Er2Mn5Fe6Co6 (R-3m)

The starting structure is that of Y2Mn5Co12 (R-3m), with Y replaced by Er, and the Co on one of its sites replaced by Fe.

VASP relaxed the atoms and the lattice in PBE, with PBE PAW potentials (Mn_pv, Fe_pv, Co, Er_3), a 520 eV cutoff, Gaussian smearing of 0.1 eV and 4×4×4 k-points along the computed cell's own vectors. The spins are collinear and spin–orbit coupling is left out, so no moment has an orbital part. An atom's moment is the part within a sphere round it, so the atoms' moments needn't add up to the cell's. In a test, such moments on V to Ni lay typically 0.2 to 0.4 μB from measured ordered moments.

Computing times, on virtual CPUs of a shared server
Method | k-points | Work | Runs | Total CPU time
PBE (VASP) | 4×4×4 | 1 cell of 19 atoms, relaxed | 5 | 5.3 h
A total includes any relaxation, mostly from another method's geometry, and further runs for band edges, spin states, other properties or references, whose cells and meshes can differ.

The 4f electrons of Er are frozen in the core, as in Er³⁺, so no computed moment includes theirs. By Hund's rules the free ion has 9 μB, from spin and orbit together, and a crystal's field can lower that. The PBE formation energy is against the pure elements, each relaxed by the same method, and has no fitted corrections. In a test on known compounds, such values lay typically 0.05 eV per atom from measured enthalpies, and over 0.18 in one case of ten. It doesn't show whether the crystal is stable against other compounds.

The crystal is trigonal (R-3m). Its 19-atom cell in fractional coordinates:
a, b, c = 6.285, 6.285, 6.285 Å; α, β, γ = 83.31°, 83.31°, 83.31°
Mn 0 0 0.5
Mn 0 0.5 0
Mn 0.5 0 0
Mn 0.8976 0.8976 0.8976
Mn 0.1024 0.1024 0.1024
Fe 0.2941 0.7059 0
Fe 0.7059 0 0.2941
Fe 0 0.2941 0.7059
Fe 0.2941 0 0.7059
Fe 0 0.7059 0.2941
Fe 0.7059 0.2941 0
Co 0.3439 0.3439 0.8511
Co 0.3439 0.8511 0.3439
Co 0.8511 0.3439 0.3439
Co 0.6561 0.6561 0.1489
Co 0.6561 0.1489 0.6561
Co 0.1489 0.6561 0.6561
Er 0.6487 0.6487 0.6487
Er 0.3513 0.3513 0.3513

Spin moments in μB, without the 4f electrons of Er, in the same order of atoms:
PBE: −1.97 −1.97 −1.97 2.61 2.61 2.10 2.10 2.10 2.10 2.10 2.10 0.88 0.88 0.88 0.88 0.88 0.88 −0.12 −0.12

Property | Method and value
Net spin moment of the 19-atom cell, without the 4f electrons of Er | PBE gives 16.86 μB
Formation energy | PBE gives −0.043 eV/atom
Volume | PBE gives 12.82 Å³ per atom

In PBE the state given has antiparallel spins that don't cancel, and no gap or one of under 0.1 eV. Its spins started with sizes of 4 μB on Mn, 3 μB on Fe and 2.5 μB on Co. The crystal was relaxed from a start with parallel spins. No other order was tried, so the true one is left open. The relaxation kept the symmetry of the atoms and their starting spins. Any distortions of under 0.02 Å were then averaged out.